Relaxed structures: NaCuZrTe3

In NaCuZrTe3, one Te atom in 24 (next to 2 Na and 3 Zr) was replaced by Se, Sb or Bi. All runs used one cell of 48 atoms, in which the atoms and the lattice relaxed.

NaCuZrTe3 (Pnma), relaxed in r2SCAN:
{"group": "Pnma", "cell": {"a": 14.679, "b": 4.106, "c": 11.068}, "sites": [["Cu", "4c", 0.0063, 0.75, 0.0914], ["Na", "4c", 0.2273, 0.25, 0.0512], ["Te", "4c", 0.1033, 0.25, 0.5621], ["Te", "4c", 0.1059, 0.75, 0.8869], ["Te", "4c", 0.1379, 0.75, 0.2502], ["Zr", "4c", 0.0083, 0.25, 0.3173]]}

NaCuZrTe3 (Pnma), relaxed in PBEsol:
{"group": "Pnma", "cell": {"a": 14.762, "b": 3.958, "c": 10.839}, "sites": [["Cu", "4c", 0.0091, 0.75, 0.0915], ["Na", "4c", 0.2276, 0.25, 0.0467], ["Te", "4c", 0.1047, 0.25, 0.563], ["Te", "4c", 0.105, 0.75, 0.8835], ["Te", "4c", 0.1422, 0.75, 0.2483], ["Zr", "4c", 0.0125, 0.25, 0.3214]]}

NaCuZrTe3 (Pnma), relaxed in r2SCAN+D3(BJ)-ATM:
{"group": "Pnma", "cell": {"a": 14.393, "b": 4.084, "c": 11.008}, "sites": [["Cu", "4c", 0.0071, 0.25, 0.0918], ["Na", "4c", 0.2256, 0.75, 0.0512], ["Te", "4c", 0.1053, 0.75, 0.5624], ["Te", "4c", 0.1078, 0.25, 0.8862], ["Te", "4c", 0.1414, 0.25, 0.2512], ["Zr", "4c", 0.0091, 0.75, 0.3179]]}

NaCuZrTe3 (Pnma), relaxed in r2SCANh:
{"group": "Pnma", "cell": {"a": 14.657, "b": 4.1, "c": 11.062}, "sites": [["Cu", "4c", 0.0065, 0.25, 0.0912], ["Na", "4c", 0.2266, 0.75, 0.05], ["Te", "4c", 0.1033, 0.75, 0.5621], ["Te", "4c", 0.1058, 0.25, 0.8856], ["Te", "4c", 0.138, 0.25, 0.2507], ["Zr", "4c", 0.0087, 0.75, 0.3178]]}

Se substituting for Te (next to 2 Na and 3 Zr) in NaCuZrTe3 (Pnma), 1 in 24, relaxed in r2SCAN:
48
Lattice="0 8.189 0 0.0544 -4.0945 -11.02 -14.628 0 0.0752" pbc="T T T"
Na -11.259 -3.071 -10.364
Te -8.795 -1.025 -10.31
Na -11.254 1.024 -10.339
Te -8.795 3.072 -10.31
Cu -14.425 -1.026 -9.931
Cu -14.425 3.074 -9.931
Te -1.449 1.024 -9.789
Te -1.435 -3.071 -9.744
Zr -7.156 -3.071 -8.974
Zr -7.163 1.024 -8.967
Te -5.259 -1.023 -8.225
Te -5.259 3.07 -8.225
Te -12.522 -1.037 -8.133
Te -12.522 3.084 -8.133
Zr -14.432 1.024 -7.44
Zr -14.443 5.118 -7.352
Te -8.86 1.024 -6.722
Te -8.849 5.118 -6.727
Cu -7.204 -1.017 -6.482
Cu -7.204 3.065 -6.482
Te -1.494 -1.006 -6.21
Te -1.494 3.053 -6.21
Na -3.986 1.024 -6.005
Na -3.973 5.118 -6.026
Na -10.748 -1.113 -4.947
Na -10.748 3.161 -4.947
Te -13.065 1.024 -4.734
Se -13.268 5.118 -4.724
Cu -7.386 1.024 -4.474
Cu -7.389 5.118 -4.468
Te -5.741 -1.026 -4.219
Te -5.741 3.074 -4.219
Zr -0.059 -1.084 -3.542
Zr -0.059 3.131 -3.542
Te -9.34 1.024 -2.75
Te -1.934 1.024 -2.775
Te -9.351 5.118 -2.749
Te -2.008 5.118 -2.749
Zr -7.45 3.068 -1.984
Zr -7.45 7.168 -1.984
Te -13.026 3.077 -1.188
Te -13.026 7.159 -1.188
Cu -0.037 1.024 -0.994
Cu -0.048 5.118 -1.029
Te -5.804 1.024 -0.648
Na -3.312 3.046 -0.574
Te -5.808 5.118 -0.647
Na -3.312 7.19 -0.574

Se substituting for Te (next to 2 Na and 3 Zr) in NaCuZrTe3 (Pnma), 1 in 24, relaxed in PBEsol:
48
Lattice="0 7.9162 0 0.0569 -3.9581 -10.7915 -14.6882 0 0.0767" pbc="T T T"
Na -11.307 -2.969 -10.186
Na -11.309 0.99 -10.151
Te -8.851 -0.991 -10.081
Te -8.851 2.97 -10.081
Cu -14.439 -0.987 -9.737
Cu -14.439 2.966 -9.737
Te -1.442 0.99 -9.566
Te -1.414 -2.969 -9.521
Zr -7.133 -2.969 -8.816
Zr -7.14 0.99 -8.808
Te -12.51 -1.005 -7.985
Te -5.225 -0.989 -8.027
Te -12.51 2.984 -7.985
Te -5.225 2.968 -8.027
Zr -14.429 0.99 -7.242
Zr -14.434 4.948 -7.131
Te -8.897 0.99 -6.604
Te -8.883 4.948 -6.612
Cu -7.202 -0.984 -6.341
Cu -7.202 2.963 -6.341
Te -1.523 -0.968 -6.108
Te -1.523 2.947 -6.108
Na -3.994 0.99 -5.824
Na -3.968 4.948 -5.844
Na -10.815 -1.082 -4.876
Na -10.815 3.061 -4.876
Te -13.095 0.99 -4.623
Se -13.281 4.948 -4.625
Cu -7.455 0.99 -4.373
Cu -7.463 4.948 -4.367
Te -5.778 -0.995 -4.089
Te -5.778 2.974 -4.089
Zr -0.109 -1.046 -3.524
Zr -0.109 3.025 -3.524
Te -9.444 0.99 -2.711
Te -1.994 0.99 -2.717
Te -9.451 4.948 -2.699
Te -2.06 4.948 -2.689
Zr -7.543 2.964 -1.895
Zr -7.543 6.931 -1.895
Te -13.079 2.974 -1.203
Te -13.079 6.921 -1.203
Cu -0.065 0.99 -0.985
Cu -0.076 4.948 -1.012
Te -5.812 0.99 -0.632
Te -5.816 4.948 -0.629
Na -3.319 2.943 -0.529
Na -3.319 6.952 -0.529

Se substituting for Te (next to 2 Na and 3 Zr) in NaCuZrTe3 (Pnma), 1 in 24, relaxed in r2SCAN+D3(BJ)-ATM:
48
Lattice="0 8.1489 0 0.0245 -4.0745 -10.9624 -14.3524 0 0.0365" pbc="T T T"
Na -11.097 -3.056 -10.359
Te -8.679 -1.02 -10.269
Na -11.093 1.019 -10.335
Te -8.679 3.057 -10.269
Cu -14.171 -1.021 -9.914
Cu -14.171 3.058 -9.914
Te -1.461 -3.056 -9.682
Te -1.479 1.019 -9.727
Zr -7.032 -3.056 -8.951
Zr -7.041 1.019 -8.941
Te -5.13 -1.017 -8.218
Te -5.13 3.054 -8.218
Te -12.26 -1.031 -8.126
Te -12.26 3.068 -8.126
Zr -14.169 1.019 -7.436
Zr -14.176 5.093 -7.347
Te -8.738 1.019 -6.705
Te -8.723 5.093 -6.714
Cu -7.071 -1.011 -6.468
Cu -7.071 3.048 -6.468
Te -1.507 -1.001 -6.176
Te -1.507 3.038 -6.176
Na -3.949 1.019 -6.004
Na -3.933 5.093 -6.023
Na -10.546 -1.118 -4.935
Na -10.546 3.155 -4.935
Te -12.809 1.019 -4.748
Se -13.003 5.093 -4.738
Cu -7.265 1.019 -4.469
Cu -7.268 5.093 -4.462
Te -5.613 -1.022 -4.212
Te -5.613 3.059 -4.212
Zr -0.081 -1.077 -3.526
Zr -0.081 3.115 -3.526
Te -1.955 1.019 -2.763
Te -9.22 1.019 -2.745
Te -9.23 5.093 -2.74
Te -2.029 5.093 -2.742
Zr -7.325 3.052 -1.99
Zr -7.325 7.134 -1.99
Te -12.758 3.063 -1.229
Te -12.758 7.123 -1.229
Cu -0.051 1.019 -0.991
Cu -0.064 5.093 -1.026
Te -5.67 1.019 -0.672
Te -5.677 5.093 -0.668
Na -3.229 3.033 -0.554
Na -3.229 7.153 -0.554

Se substituting for Te (next to 2 Na and 3 Zr) in NaCuZrTe3 (Pnma), 1 in 24, relaxed in r2SCANh:
48
Lattice="0 8.1797 0 0.0402 -4.0898 -11.0139 -14.6174 0 0.0564" pbc="T T T"
Na -11.27 -3.067 -10.396
Na -11.266 1.022 -10.372
Te -8.798 -1.023 -10.312
Te -8.798 3.068 -10.312
Cu -14.426 -1.025 -9.947
Cu -14.426 3.07 -9.947
Te -1.46 1.022 -9.768
Te -1.444 -3.067 -9.723
Zr -7.156 -3.067 -8.985
Zr -7.161 1.022 -8.976
Te -5.263 -1.022 -8.237
Te -5.263 3.067 -8.237
Te -12.524 -1.036 -8.144
Te -12.524 3.081 -8.144
Zr -14.426 1.022 -7.449
Zr -14.437 5.112 -7.36
Te -8.858 1.022 -6.74
Te -8.849 5.112 -6.746
Cu -7.204 -1.017 -6.486
Cu -7.204 3.062 -6.486
Te -1.499 -1.005 -6.203
Te -1.499 3.05 -6.203
Na -4 1.022 -6
Na -3.986 5.112 -6.022
Na -10.736 -1.109 -4.966
Na -10.736 3.154 -4.966
Te -13.063 1.022 -4.753
Se -13.267 5.112 -4.74
Cu -7.389 1.022 -4.484
Cu -7.393 5.112 -4.479
Te -5.745 -1.025 -4.215
Te -5.745 3.07 -4.215
Zr -0.07 -1.081 -3.542
Zr -0.07 3.125 -3.542
Te -9.338 1.022 -2.751
Te -1.939 1.022 -2.775
Te -9.349 5.112 -2.751
Te -2.009 5.112 -2.75
Zr -7.454 3.064 -1.989
Zr -7.454 7.16 -1.989
Te -13.02 3.074 -1.22
Te -13.02 7.151 -1.22
Cu -0.042 1.022 -0.993
Cu -0.052 5.112 -1.023
Te -5.803 1.022 -0.661
Te -5.808 5.112 -0.658
Na -3.303 3.044 -0.551
Na -3.303 7.18 -0.551

Se substituting for Te (next to 2 Na and 3 Zr) in NaCuZrTe3 (Pnma), 1 in 24, relaxed in HSE06:
48
Lattice="0 8.1762 0 0.0417 -4.0881 -10.9957 -14.6787 0 0.058" pbc="T T T"
Na -11.311 -3.066 -10.366
Te -8.815 -1.023 -10.3
Na -11.306 1.022 -10.342
Te -8.815 3.067 -10.3
Cu -14.481 -1.025 -9.919
Cu -14.481 3.069 -9.919
Te -1.454 -3.066 -9.693
Te -1.472 1.022 -9.737
Zr -7.186 -3.066 -8.965
Zr -7.191 1.022 -8.96
Te -5.288 -1.021 -8.246
Te -5.288 3.066 -8.246
Te -12.576 -1.037 -8.104
Te -12.576 3.081 -8.104
Zr -14.482 1.022 -7.439
Zr -14.496 5.11 -7.346
Te -8.902 1.022 -6.744
Te -8.896 5.11 -6.749
Cu -7.233 -1.018 -6.482
Cu -7.233 3.062 -6.482
Te -1.488 -1.002 -6.191
Te -1.488 3.046 -6.191
Na -4.016 1.022 -6.001
Na -3.999 5.11 -6.026
Na -10.776 -1.098 -4.939
Na -10.776 3.142 -4.939
Te -13.137 1.022 -4.746
Se -13.342 5.11 -4.732
Cu -7.421 1.022 -4.47
Cu -7.424 5.11 -4.468
Te -5.761 -1.025 -4.195
Te -5.761 3.069 -4.195
Zr -0.073 -1.082 -3.535
Zr -0.073 3.126 -3.535
Te -1.947 1.022 -2.797
Te -2.018 5.11 -2.765
Te -9.374 1.022 -2.723
Te -9.384 5.11 -2.724
Zr -7.484 3.064 -1.988
Zr -7.484 7.157 -1.988
Te -13.069 3.072 -1.23
Te -13.069 7.148 -1.23
Cu -0.046 1.022 -1.004
Cu -0.055 5.11 -1.023
Te -5.847 1.022 -0.654
Te -5.85 5.11 -0.653
Na -3.322 3.04 -0.562
Na -3.322 7.181 -0.562

Sb substituting for Te (next to 2 Na and 3 Zr) in NaCuZrTe3 (Pnma), 1 in 24, relaxed in r2SCAN:
48
Lattice="0 8.1666 0 0.065 -4.0833 -11.0378 -14.7768 0 0.0898" pbc="T T T"
Na -11.381 -3.062 -10.439
Na -11.378 1.021 -10.439
Te -8.866 -1.021 -10.297
Te -8.866 3.063 -10.297
Cu -14.617 -1.017 -9.968
Cu -14.617 3.059 -9.968
Te -1.468 -3.062 -9.758
Te -1.485 1.021 -9.79
Zr -7.205 -3.062 -8.972
Zr -7.206 1.021 -8.976
Te -12.688 -1.031 -8.2
Te -5.311 -1.02 -8.205
Te -12.688 3.072 -8.2
Te -5.311 3.062 -8.205
Zr -14.551 1.021 -7.437
Zr -14.576 5.104 -7.299
Te -8.905 1.021 -6.724
Te -8.903 5.104 -6.723
Cu -7.255 -1.02 -6.466
Cu -7.255 3.062 -6.466
Te -1.531 -0.995 -6.256
Te -1.531 3.037 -6.256
Na -4.033 1.021 -5.955
Na -4.009 5.104 -5.981
Na -10.711 -1.022 -4.933
Na -10.711 3.063 -4.933
Te -13.199 1.021 -4.758
Sb -13.156 5.104 -4.708
Cu -7.459 1.021 -4.456
Cu -7.469 5.104 -4.451
Te -5.814 -1.025 -4.194
Te -5.814 3.066 -4.194
Zr -0.108 -1.075 -3.624
Zr -0.108 3.117 -3.624
Te -1.989 1.021 -2.771
Te -2.042 5.104 -2.773
Te -9.403 1.021 -2.715
Te -9.407 5.104 -2.704
Zr -7.509 3.066 -1.939
Zr -7.509 7.142 -1.939
Te -13.242 3.065 -1.184
Te -13.242 7.143 -1.184
Cu -0.097 1.021 -0.973
Cu -0.107 5.104 -1.01
Te -5.853 1.021 -0.618
Na -3.325 3.037 -0.588
Te -5.844 5.104 -0.617
Na -3.325 7.171 -0.588

Sb substituting for Te (next to 2 Na and 3 Zr) in NaCuZrTe3 (Pnma), 1 in 24, relaxed in PBEsol:
48
Lattice="0 7.9549 0 0.0677 -3.9775 -10.8128 -14.7189 0 0.0918" pbc="T T T"
Na -11.357 -2.983 -10.22
Na -11.358 0.994 -10.204
Te -8.85 -0.995 -10.074
Te -8.85 2.984 -10.074
Cu -14.521 -0.993 -9.739
Cu -14.521 2.982 -9.739
Te -1.469 -2.983 -9.552
Te -1.488 0.994 -9.586
Zr -7.123 -2.983 -8.818
Zr -7.123 0.994 -8.82
Te -12.584 -1.011 -8.008
Te -5.222 -0.994 -8.03
Te -12.584 2.999 -8.008
Te -5.222 2.982 -8.03
Zr -14.477 0.994 -7.286
Zr -14.512 4.972 -7.156
Te -8.87 0.994 -6.612
Te -8.87 4.972 -6.611
Cu -7.196 -0.995 -6.344
Cu -7.196 2.983 -6.344
Te -1.527 -0.963 -6.138
Te -1.527 2.952 -6.138
Na -3.991 0.994 -5.801
Na -3.952 4.972 -5.827
Na -10.686 -0.989 -4.868
Na -10.686 2.978 -4.868
Te -13.142 0.994 -4.653
Sb -13.084 4.972 -4.594
Cu -7.463 0.994 -4.35
Cu -7.481 4.972 -4.345
Te -5.795 -1.002 -4.081
Te -5.795 2.99 -4.081
Zr -0.122 -1.044 -3.548
Zr -0.122 3.033 -3.548
Te -9.436 0.994 -2.662
Te -2.023 0.994 -2.731
Te -2.08 4.972 -2.735
Te -9.447 4.972 -2.649
Zr -7.538 2.988 -1.871
Zr -7.538 6.955 -1.871
Te -13.17 2.989 -1.171
Te -13.17 6.955 -1.171
Cu -0.112 0.994 -0.983
Cu -0.133 4.972 -1.013
Te -5.814 0.994 -0.615
Na -3.298 2.963 -0.564
Te -5.808 4.972 -0.613
Na -3.298 6.981 -0.564

Sb substituting for Te (next to 2 Na and 3 Zr) in NaCuZrTe3 (Pnma), 1 in 24, relaxed in r2SCAN+D3(BJ)-ATM:
48
Lattice="0 8.1224 0 0.0657 -4.0612 -10.9772 -14.4959 0 0.0918" pbc="T T T"
Na -11.183 -3.046 -10.375
Na -11.182 1.015 -10.372
Te -8.723 -1.015 -10.234
Te -8.723 3.046 -10.234
Cu -14.325 -1.012 -9.906
Cu -14.325 3.043 -9.906
Te -1.465 -3.046 -9.698
Te -1.483 1.015 -9.731
Zr -7.057 -3.046 -8.927
Zr -7.055 1.015 -8.929
Te -5.158 -1.015 -8.17
Te -5.158 3.046 -8.17
Te -12.394 -1.026 -8.142
Te -12.394 3.057 -8.142
Zr -14.263 1.015 -7.391
Zr -14.289 5.076 -7.256
Te -8.761 1.015 -6.693
Te -8.762 5.076 -6.692
Cu -7.105 -1.016 -6.432
Cu -7.105 3.047 -6.432
Te -1.525 -0.988 -6.226
Te -1.525 3.019 -6.226
Na -3.976 1.015 -5.922
Na -3.948 5.076 -5.943
Na -10.481 -1.012 -4.909
Na -10.481 3.042 -4.909
Te -12.921 1.015 -4.726
Sb -12.877 5.076 -4.673
Cu -7.328 1.015 -4.426
Cu -7.342 5.076 -4.422
Te -5.677 -1.02 -4.161
Te -5.677 3.051 -4.161
Zr -0.115 -1.069 -3.607
Zr -0.115 3.099 -3.607
Te -2 1.015 -2.768
Te -2.052 5.076 -2.769
Te -9.276 1.015 -2.688
Te -9.283 5.076 -2.678
Zr -7.38 3.05 -1.924
Zr -7.38 7.103 -1.924
Te -12.962 3.048 -1.183
Te -12.962 7.105 -1.183
Cu -0.106 1.015 -0.975
Cu -0.115 5.076 -1.009
Te -5.719 1.015 -0.618
Na -3.243 3.022 -0.582
Te -5.708 5.076 -0.616
Na -3.243 7.131 -0.582

Sb substituting for Te (next to 2 Na and 3 Zr) in NaCuZrTe3 (Pnma), 1 in 24, relaxed in HSE06:
48
Lattice="0 8.1587 0 0.0471 -4.0793 -10.994 -14.833 0 0.0651" pbc="T T T"
Na -11.436 -3.06 -10.419
Na -11.432 1.02 -10.411
Te -8.893 -1.02 -10.267
Te -8.893 3.06 -10.267
Cu -14.681 -1.014 -9.945
Cu -14.681 3.054 -9.945
Te -1.494 -3.06 -9.716
Te -1.518 1.02 -9.732
Zr -7.245 -3.06 -8.945
Zr -7.245 1.02 -8.946
Te -5.346 -1.019 -8.218
Te -5.346 3.059 -8.218
Te -12.771 -1.035 -8.149
Te -12.771 3.075 -8.149
Zr -14.635 1.02 -7.438
Zr -14.68 5.099 -7.307
Te -8.957 1.02 -6.729
Te -8.954 5.099 -6.73
Cu -7.29 -1.02 -6.457
Cu -7.29 3.059 -6.457
Te -1.54 -0.993 -6.222
Te -1.54 3.032 -6.222
Na -4.088 1.02 -5.958
Na -4.061 5.099 -5.977
Na -10.746 -1.023 -4.916
Na -10.746 3.063 -4.916
Te -13.272 1.02 -4.773
Sb -13.21 5.099 -4.719
Cu -7.494 1.02 -4.444
Cu -7.505 5.099 -4.44
Te -5.833 -1.024 -4.165
Te -5.833 3.064 -4.165
Zr -0.105 -1.07 -3.6
Zr -0.105 3.11 -3.6
Te -1.984 1.02 -2.793
Te -2.039 5.099 -2.796
Te -9.44 1.02 -2.684
Te -9.442 5.099 -2.672
Zr -7.544 3.062 -1.946
Zr -7.544 7.136 -1.946
Te -13.274 3.069 -1.229
Te -13.274 7.129 -1.229
Cu -0.084 1.02 -0.999
Cu -0.11 5.099 -1.014
Te -5.897 1.02 -0.627
Na -3.351 3.041 -0.586
Te -5.893 5.099 -0.625
Na -3.351 7.158 -0.586

Bi substituting for Te (next to 2 Na and 3 Zr) in NaCuZrTe3 (Pnma), 1 in 24, relaxed in r2SCAN:
48
Lattice="0 8.1689 0 0.0508 -4.0844 -11.0516 -14.7922 0 0.071" pbc="T T T"
Na -11.416 -3.063 -10.467
Na -11.414 1.021 -10.465
Te -8.885 -1.021 -10.325
Te -8.885 3.063 -10.325
Cu -14.658 -1.018 -9.985
Cu -14.658 3.06 -9.985
Te -1.504 -3.063 -9.776
Te -1.514 1.021 -9.792
Zr -7.225 -3.063 -9.003
Zr -7.22 1.021 -9.009
Te -12.731 -1.033 -8.222
Te -5.324 -1.021 -8.24
Te -12.731 3.076 -8.222
Te -5.324 3.064 -8.24
Zr -14.594 1.021 -7.468
Zr -14.638 5.106 -7.365
Te -8.908 1.021 -6.752
Te -8.912 5.106 -6.747
Cu -7.261 -1.023 -6.493
Cu -7.261 3.065 -6.493
Te -1.541 -0.998 -6.243
Te -1.541 3.04 -6.243
Na -4.047 1.021 -6.002
Na -4.024 5.106 -6.017
Na -10.659 -0.981 -4.949
Na -10.659 3.023 -4.949
Te -13.223 1.021 -4.784
Bi -13.102 5.106 -4.726
Cu -7.471 1.021 -4.475
Cu -7.479 5.106 -4.472
Te -5.824 -1.024 -4.219
Te -5.824 3.066 -4.219
Zr -0.137 -1.057 -3.6
Zr -0.137 3.099 -3.6
Te -2.012 1.021 -2.754
Te -2.053 5.106 -2.772
Te -9.408 1.021 -2.721
Te -9.411 5.106 -2.718
Zr -7.511 3.069 -1.959
Zr -7.511 7.142 -1.959
Te -13.272 3.068 -1.195
Te -13.272 7.143 -1.195
Cu -0.106 1.021 -0.977
Cu -0.124 5.106 -1.003
Te -5.859 1.021 -0.637
Na -3.337 3.049 -0.568
Te -5.848 5.106 -0.637
Na -3.337 7.162 -0.568

Bi substituting for Te (next to 2 Na and 3 Zr) in NaCuZrTe3 (Pnma), 1 in 24, relaxed in PBEsol:
48
Lattice="0 7.9406 0 0.0726 -3.9703 -10.7956 -14.8049 0 0.0984" pbc="T T T"
Na -11.41 -2.978 -10.168
Te -8.899 -0.99 -10.069
Na -11.42 0.993 -10.129
Te -8.899 2.976 -10.069
Cu -14.615 -0.986 -9.704
Cu -14.615 2.971 -9.704
Te -1.504 0.993 -9.556
Te -1.478 -2.978 -9.55
Zr -7.157 -2.978 -8.835
Zr -7.147 0.993 -8.839
Te -12.695 -1.022 -7.96
Te -5.25 -0.995 -8.033
Te -12.695 3.007 -7.96
Te -5.25 2.98 -8.033
Zr -14.585 0.993 -7.245
Zr -14.662 4.963 -7.135
Te -8.89 0.993 -6.629
Te -8.903 4.963 -6.623
Cu -7.222 -0.998 -6.348
Cu -7.222 2.983 -6.348
Te -1.558 -0.963 -6.1
Te -1.558 2.948 -6.1
Na -4.041 0.993 -5.82
Na -4.002 4.963 -5.828
Na -10.652 -0.943 -4.882
Na -10.652 2.929 -4.882
Te -13.207 0.993 -4.624
Bi -13.055 4.963 -4.552
Cu -7.506 0.993 -4.353
Cu -7.517 4.963 -4.354
Te -5.832 -0.997 -4.083
Te -5.832 2.982 -4.083
Zr -0.145 -1.018 -3.517
Zr -0.145 3.003 -3.517
Te -9.477 0.993 -2.66
Te -2.038 0.993 -2.697
Te -9.484 4.963 -2.66
Te -2.083 4.963 -2.72
Zr -7.577 2.984 -1.87
Zr -7.577 6.941 -1.87
Te -13.255 2.992 -1.151
Te -13.255 6.934 -1.151
Cu -0.102 0.993 -0.983
Cu -0.145 4.963 -0.993
Te -5.84 0.993 -0.633
Te -5.832 4.963 -0.634
Na -3.345 2.973 -0.54
Na -3.345 6.953 -0.54

Bi substituting for Te (next to 2 Na and 3 Zr) in NaCuZrTe3 (Pnma), 1 in 24, relaxed in r2SCAN+D3(BJ)-ATM:
48
Lattice="0 8.1267 0 0.0487 -4.0634 -10.9919 -14.5071 0 0.069" pbc="T T T"
Na -11.212 -3.048 -10.41
Na -11.212 1.016 -10.403
Te -8.742 -1.015 -10.265
Te -8.742 3.047 -10.265
Cu -14.364 -1.013 -9.931
Cu -14.364 3.045 -9.931
Te -1.502 -3.048 -9.72
Te -1.514 1.016 -9.735
Zr -7.077 -3.048 -8.957
Zr -7.07 1.016 -8.964
Te -12.435 -1.029 -8.17
Te -5.171 -1.017 -8.207
Te -5.171 3.048 -8.207
Te -12.435 3.061 -8.17
Zr -14.303 1.016 -7.428
Zr -14.349 5.079 -7.328
Te -8.764 1.016 -6.724
Te -8.77 5.079 -6.717
Cu -7.111 -1.019 -6.462
Cu -7.111 3.05 -6.462
Te -1.537 -0.992 -6.216
Te -1.537 3.024 -6.216
Na -3.994 1.016 -5.97
Na -3.969 5.079 -5.981
Na -10.428 -0.973 -4.92
Na -10.428 3.004 -4.92
Te -12.942 1.016 -4.757
Bi -12.822 5.079 -4.699
Cu -7.342 1.016 -4.445
Cu -7.351 5.079 -4.443
Te -5.687 -1.019 -4.189
Te -5.687 3.05 -4.189
Zr -0.144 -1.051 -3.584
Zr -0.144 3.083 -3.584
Te -2.023 1.016 -2.754
Te -2.064 5.079 -2.769
Te -9.28 1.016 -2.692
Te -9.285 5.079 -2.69
Zr -7.379 3.053 -1.944
Zr -7.379 7.105 -1.944
Te -12.987 3.052 -1.2
Te -12.987 7.106 -1.2
Cu -0.115 1.016 -0.982
Cu -0.132 5.079 -1.004
Te -5.721 1.016 -0.637
Na -3.256 3.034 -0.566
Te -5.71 5.079 -0.637
Na -3.256 7.124 -0.566

Bi substituting for Te (next to 2 Na and 3 Zr) in NaCuZrTe3 (Pnma), 1 in 24, relaxed in HSE06:
48
Lattice="0 8.1475 0 0.0385 -4.0738 -11.038 -14.8434 0 0.0542" pbc="T T T"
Na -11.464 -3.055 -10.463
Na -11.463 1.018 -10.465
Te -8.901 -1.018 -10.326
Te -8.901 3.055 -10.326
Cu -14.714 -1.02 -9.985
Cu -14.714 3.056 -9.985
Te -1.544 -3.055 -9.757
Te -1.543 1.018 -9.763
Zr -7.259 -3.055 -8.995
Zr -7.255 1.018 -8.999
Te -5.352 -1.019 -8.271
Te -5.352 3.056 -8.271
Te -12.801 -1.029 -8.192
Te -12.801 3.066 -8.192
Zr -14.675 1.018 -7.49
Zr -14.722 5.092 -7.42
Te -8.951 1.018 -6.773
Te -8.954 5.092 -6.77
Cu -7.285 -1.02 -6.499
Cu -7.285 3.057 -6.499
Te -1.528 -0.999 -6.21
Te -1.528 3.035 -6.21
Na -4.077 1.018 -6.02
Na -4.056 5.092 -6.03
Na -10.682 -0.983 -4.94
Na -10.682 3.02 -4.94
Te -13.29 1.018 -4.812
Bi -13.17 5.092 -4.772
Cu -7.505 1.018 -4.47
Cu -7.513 5.092 -4.469
Te -5.838 -1.021 -4.199
Te -5.838 3.058 -4.199
Zr -0.146 -1.046 -3.564
Zr -0.146 3.082 -3.564
Te -2.018 1.018 -2.779
Te -2.055 5.092 -2.793
Te -9.439 1.018 -2.694
Te -9.441 5.092 -2.691
Zr -7.536 3.06 -1.972
Zr -7.536 7.124 -1.972
Te -13.3 3.059 -1.237
Te -13.3 7.125 -1.237
Cu -0.104 1.018 -0.995
Cu -0.123 5.092 -1.011
Te -5.902 1.018 -0.641
Na -3.366 3.047 -0.556
Te -5.894 5.092 -0.64
Na -3.366 7.137 -0.556
